Relaxed structures: MoO2Br2

Shear strain was applied to MoO2Br2 between [001] and [010]. The strain is the decrease of the right angle between them, in hundredths of a radian. Indices refer to the conventional cell of the ordered crystal (Cc). Only the atoms relaxed in the strained cells.

MoO2Br2 (Cc), relaxed in LDA (CP2K):
{"group": "Cc", "cell": {"a": 15.137, "b": 3.842, "c": 7.479, "beta": 104.25}, "sites": [["Br", "4a", 0.1653, 0.0021, 0.6234], ["Br", "4a", 0.3338, 0.4984, 0.9583], ["Mo", "4a", 0.4996, 0.4314, 0.5124], ["O", "4a", 0.4996, 0.493, 0.2754], ["O", "4a", 0.4996, 0.0236, 0.0251]]}

MoO2Br2 (Cc), +1.5% shear strain between [001] and [010], relaxed in rev-vdW-DF2 (VASP):
10
Lattice="0.0293 3.9088 0 7.6472 0.0574 -0.0003 -1.9085 -1.9686 -7.5337" pbc="T T T"
O 4.03 -1.879 -7.527
Mo -1.867 -1.708 -7.527
O -1.722 0.029 -7.527
O 2.115 -0.026 -7.528
Mo 1.989 1.711 -7.528
O 0.237 1.928 -7.528
Br 6.113 1.934 -5.096
Br 2.288 2.029 -5.095
Br 0.344 -0.065 -2.424
Br 4.168 0.09 -2.427

MoO2Br2 (Cc), +1.5% shear strain between [001] and [010], relaxed in LDA (CP2K):
10
Lattice="0.0287 3.8414 0 7.4845 0.0564 0.0067 -1.8748 -1.9347 -7.3404" pbc="T T T"
O 3.93 -1.857 -7.329
Mo -1.784 -1.671 -7.334
O 2.073 -0.074 -7.331
O -1.677 0.077 -7.334
Mo 1.989 1.674 -7.331
O 0.217 1.902 -7.332
Br 2.204 1.941 -4.9
Br 5.946 1.955 -4.896
Br 0.311 -0.011 -2.423
Br 4.054 0.036 -2.422

MoO2Br2 (Cc), +3% shear strain between [001] and [010], relaxed in rev-vdW-DF2 (VASP):
10
Lattice="0.0586 3.9088 0 7.6472 0.1148 -0.0003 -1.9231 -1.9828 -7.5337" pbc="T T T"
O 4.015 -1.841 -7.527
Mo -1.883 -1.722 -7.526
O -1.731 0.015 -7.526
O 2.121 -0.01 -7.529
Mo 2.004 1.727 -7.528
O 0.253 1.939 -7.528
Br 2.303 2.043 -5.095
Br 6.129 1.973 -5.096
Br 0.345 -0.069 -2.423
Br 4.168 0.118 -2.428

MoO2Br2 (Cc), +3% shear strain between [001] and [010], relaxed in LDA (CP2K):
10
Lattice="0.0573 3.8414 0.0001 7.4845 0.1128 0.0067 -1.8891 -1.9486 -7.3404" pbc="T T T"
O 3.915 -1.82 -7.329
Mo -1.8 -1.683 -7.334
O 2.075 -0.058 -7.331
O -1.681 0.064 -7.333
Mo 2.004 1.69 -7.331
O 0.231 1.91 -7.333
Br 2.22 1.954 -4.9
Br 5.961 1.995 -4.896
Br 0.311 -0.013 -2.422
Br 4.056 0.063 -2.422

MoO2Br2 (Cc), +4.5% shear strain between [001] and [010], relaxed in rev-vdW-DF2 (VASP):
10
Lattice="0.0879 3.9088 0 7.6472 0.1722 -0.0003 -1.9378 -1.997 -7.5337" pbc="T T T"
O 3.999 -1.803 -7.528
Mo -1.899 -1.736 -7.526
O -1.74 0 -7.526
O 2.126 0.008 -7.529
Mo 2.019 1.745 -7.529
O 0.268 1.95 -7.527
Br 6.144 2.012 -5.097
Br 2.32 2.058 -5.096
Br 0.348 -0.074 -2.421
Br 4.168 0.147 -2.428

MoO2Br2 (Cc), +4.5% shear strain between [001] and [010], relaxed in LDA (CP2K):
10
Lattice="0.086 3.8414 0.0001 7.4845 0.1692 0.0067 -1.9035 -1.9626 -7.3404" pbc="T T T"
O 3.9 -1.784 -7.329
Mo -1.817 -1.696 -7.333
O 2.077 -0.041 -7.332
O -1.686 0.05 -7.333
Mo 2.018 1.706 -7.331
O 0.246 1.918 -7.333
Br 2.236 1.969 -4.9
Br 5.977 2.035 -4.897
Br 0.312 -0.016 -2.421
Br 4.058 0.092 -2.422
